Relaxed structures: LaPb2TaO6

In LaPb2TaO6, every La atom was replaced by Ce or Lu. Each began in the structure of LaPb2TaO6, and the atoms and the lattice relaxed within its symmetry.

LaPb2TaO6 (R3), unstable to distortion according to a learned potential, relaxed in PBE (VASP):
{"group": "R3", "cell": {"a": 6.222, "c": 14.467}, "sites": [["La", "3a", 0, 0, 0.2762], ["O", "9b", 0.0061, 0.2656, 0.5816], ["O", "9b", 0.0985, 0.7035, 0.0808], ["Pb", "3a", 0, 0, 0.0013], ["Pb", "3a", 0, 0, 0.7328], ["Ta", "3a", 0, 0, 0.5025]]}

LaPb2TaO6 (R3), unstable to distortion according to a learned potential, relaxed in PBEsol (CP2K):
{"group": "R3", "cell": {"a": 6.189, "c": 14.132}, "sites": [["La", "3a", 0, 0, 0.2719], ["O", "9b", 0.0077, 0.2638, 0.5832], ["O", "9b", 0.1022, 0.7071, 0.0812], ["Pb", "3a", 0, 0, 0.7347], ["Pb", "3a", 0, 0, 0.9984], ["Ta", "3a", 0, 0, 0.5018]]}

CePb2TaO6 (R3), spin-polarized, relaxed in PBE (VASP) (doubtful):
{"group": "R3", "cell": {"a": 6.101, "c": 15.273}, "sites": [["Ce", "3a", 0, 0, 0.7137], ["O", "9b", 0.0018, 0.2819, 0.4384], ["O", "9b", 0.0123, 0.7511, 0.593], ["Pb", "3a", 0, 0, 0.2128], ["Pb", "3a", 0, 0, 0.981], ["Ta", "3a", 0, 0, 0.4985]]}

LuPb2TaO6 (R3), relaxed in PBEsol (CP2K):
{"group": "R3", "cell": {"a": 5.943, "c": 14.864}, "sites": [["Lu", "3a", 0, 0, 0.2918], ["O", "9b", 0.068, 0.366, 0.2305], ["O", "9b", 0.0853, 0.6777, 0.0719], ["Pb", "3a", 0, 0, 0.0121], ["Pb", "3a", 0, 0, 0.7856], ["Ta", "3a", 0, 0, 0.5033]]}

LuPb2TaO6 (R3), held on the lattice of LaPb2TaO6, relaxed in PBE (VASP):
{"group": "R3", "cell": {"a": 6.222, "c": 14.466}, "sites": [["Lu", "3a", 0, 0, 0.2926], ["O", "9b", 0.0885, 0.3824, 0.2456], ["O", "9b", 0.1021, 0.7025, 0.0757], ["Pb", "3a", 0, 0, 0.0042], ["Pb", "3a", 0, 0, 0.7332], ["Ta", "3a", 0, 0, 0.5059]]}

LuPb2TaO6 (R3), held on the lattice of LaPb2TaO6, relaxed in PBEsol (CP2K):
{"group": "R3", "cell": {"a": 6.188, "c": 14.135}, "sites": [["Lu", "3a", 0, 0, 0.2912], ["O", "9b", 0.087, 0.3833, 0.2457], ["O", "9b", 0.1046, 0.7016, 0.0752], ["Pb", "3a", 0, 0, 0.0015], ["Pb", "3a", 0, 0, 0.7382], ["Ta", "3a", 0, 0, 0.5061]]}
